Relaxed structures: Ge5Si3

In Ge5Si3, one Si atom in 18 (site 1 of 6) was replaced by B, P or Sn. All runs used one cell of 48 atoms, in which the atoms and the lattice relaxed.

Ge5Si3 (P3m1), relaxed in PBEsol (GPAW):
{"group": "P3m1", "cell": {"a": 3.942, "c": 25.887}, "sites": [["Ge", "1a", 0, 0, 0.2021], ["Ge", "1a", 0, 0, 0.5442], ["Ge", "1a", 0, 0, 0.7055], ["Ge", "1a", 0, 0, 0.8], ["Ge", "1b", "1/3", "2/3", 0.1688], ["Ge", "1b", "1/3", "2/3", 0.5772], ["Ge", "1b", "1/3", "2/3", 0.6726], ["Ge", "1c", "2/3", "1/3", 0.3252], ["Ge", "1c", "2/3", "1/3", 0.421], ["Ge", "1c", "2/3", "1/3", 0.8331], ["Si", "1a", 0, 0, 0.0465], ["Si", "1a", 0, 0, 0.2946], ["Si", "1a", 0, 0, 0.4516], ["Si", "1a", 0, 0, 0.9555], ["Si", "1b", "1/3", "2/3", 0.0752], ["Si", "1c", "2/3", "1/3", 0.9268]]}

B substituting for Si (site 1 of 6) in Ge5Si3 (P3m1), 1 in 18, relaxed in PBEsol (GPAW):
{"group": "P31m", "cell": {"a": 6.773, "c": 25.811}, "sites": [["B", "1a", 0, 0, 0.9559], ["Ge", "1a", 0, 0, 0.2012], ["Ge", "1a", 0, 0, 0.5446], ["Ge", "1a", 0, 0, 0.7062], ["Ge", "1a", 0, 0, 0.8002], ["Ge", "2b", "1/3", "2/3", 0.1995], ["Ge", "2b", "1/3", "2/3", 0.5441], ["Ge", "2b", "1/3", "2/3", 0.7092], ["Ge", "2b", "1/3", "2/3", 0.8043], ["Ge", "3c", 0, 0.3305, 0.1652], ["Ge", "3c", 0, 0.3343, 0.5786], ["Ge", "3c", 0, 0.3356, 0.674], ["Ge", "3c", 0, 0.666, 0.3241], ["Ge", "3c", 0, 0.6666, 0.4201], ["Ge", "3c", 0, 0.6723, 0.838], ["Si", "1a", 0, 0, 0.0356], ["Si", "1a", 0, 0, 0.2935], ["Si", "1a", 0, 0, 0.4517], ["Si", "2b", "1/3", "2/3", 0.045], ["Si", "2b", "1/3", "2/3", 0.2924], ["Si", "2b", "1/3", "2/3", 0.4514], ["Si", "2b", "1/3", "2/3", 0.954], ["Si", "3c", 0, 0.3272, 0.0716], ["Si", "3c", 0, 0.7027, 0.932]]}

P substituting for Si (site 1 of 6) in Ge5Si3 (P3m1), 1 in 18, spin-polarized, relaxed in PBEsol (GPAW):
{"group": "P31m", "cell": {"a": 6.834, "c": 25.755}, "sites": [["Ge", "1a", 0, 0, 0.2014], ["Ge", "1a", 0, 0, 0.5446], ["Ge", "1a", 0, 0, 0.7058], ["Ge", "1a", 0, 0, 0.8006], ["Ge", "2b", "1/3", "2/3", 0.2003], ["Ge", "2b", "1/3", "2/3", 0.5444], ["Ge", "2b", "1/3", "2/3", 0.707], ["Ge", "2b", "1/3", "2/3", 0.8023], ["Ge", "3c", 0, 0.3313, 0.8346], ["Ge", "3c", 0, 0.3335, 0.4208], ["Ge", "3c", 0, 0.3338, 0.3244], ["Ge", "3c", 0, 0.6658, 0.6736], ["Ge", "3c", 0, 0.6663, 0.5777], ["Ge", "3c", 0, 0.6685, 0.1674], ["P", "1a", 0, 0, 0.955], ["Si", "1a", 0, 0, 0.0449], ["Si", "1a", 0, 0, 0.2942], ["Si", "1a", 0, 0, 0.4515], ["Si", "2b", "1/3", "2/3", 0.0465], ["Si", "2b", "1/3", "2/3", 0.2934], ["Si", "2b", "1/3", "2/3", 0.4514], ["Si", "2b", "1/3", "2/3", 0.9561], ["Si", "3c", 0, 0.3331, 0.9281], ["Si", "3c", 0, 0.6667, 0.0733]]}

Sn substituting for Si (site 1 of 6) in Ge5Si3 (P3m1), 1 in 18, relaxed in PBEsol (GPAW):
{"group": "P31m", "cell": {"a": 6.855, "c": 25.992}, "sites": [["Ge", "1a", 0, 0, 0.2024], ["Ge", "1a", 0, 0, 0.5436], ["Ge", "1a", 0, 0, 0.7058], ["Ge", "1a", 0, 0, 0.8007], ["Ge", "2b", "1/3", "2/3", 0.204], ["Ge", "2b", "1/3", "2/3", 0.5441], ["Ge", "2b", "1/3", "2/3", 0.7033], ["Ge", "2b", "1/3", "2/3", 0.7971], ["Ge", "3c", 0, 0.3316, 0.6716], ["Ge", "3c", 0, 0.3325, 0.5766], ["Ge", "3c", 0, 0.3358, 0.1706], ["Ge", "3c", 0, 0.6618, 0.8311], ["Ge", "3c", 0, 0.6667, 0.4214], ["Ge", "3c", 0, 0.6672, 0.3259], ["Si", "1a", 0, 0, 0.053], ["Si", "1a", 0, 0, 0.295], ["Si", "1a", 0, 0, 0.4515], ["Si", "2b", "1/3", "2/3", 0.047], ["Si", "2b", "1/3", "2/3", 0.296], ["Si", "2b", "1/3", "2/3", 0.4517], ["Si", "2b", "1/3", "2/3", 0.9556], ["Si", "3c", 0, 0.336, 0.0772], ["Si", "3c", 0, 0.643, 0.9242], ["Sn", "1a", 0, 0, 0.9548]]}
